Relaxed structures: SnSe

Shear strain was applied to SnSe between [001] and [100]. The strain is the decrease of the right angle between them, in hundredths of a radian. Only the atoms relaxed in the strained cells.

SnSe (Pnma), +0.75% shear strain between [001] and [100], relaxed in rev-vdW-DF2 (VASP):
{"group": "P2_1/m", "cell": {"a": 4.462, "b": 4.198, "c": 11.69, "beta": 90.43}, "sites": [["Se", "2e", 0.0217, 0.25, 0.6441], ["Se", "2e", 0.4766, 0.25, 0.1444], ["Sn", "2e", 0.1043, 0.25, 0.88], ["Sn", "2e", 0.3981, 0.25, 0.3801]]}

SnSe (Pnma), +1.5% shear strain between [001] and [100], relaxed in rev-vdW-DF2 (VASP):
{"group": "P2_1/m", "cell": {"a": 4.462, "b": 4.198, "c": 11.69, "beta": 90.86}, "sites": [["Se", "2e", 0.0208, 0.25, 0.644], ["Se", "2e", 0.4754, 0.25, 0.1445], ["Sn", "2e", 0.106, 0.25, 0.8799], ["Sn", "2e", 0.3994, 0.25, 0.3802]]}

SnSe (Pnma), +2.25% shear strain between [001] and [100], relaxed in rev-vdW-DF2 (VASP):
{"group": "P2_1/m", "cell": {"a": 4.462, "b": 4.198, "c": 11.691, "beta": 91.29}, "sites": [["Se", "2e", 0.0198, 0.25, 0.6438], ["Se", "2e", 0.4743, 0.25, 0.1446], ["Sn", "2e", 0.1073, 0.25, 0.8797], ["Sn", "2e", 0.4009, 0.25, 0.3803]]}
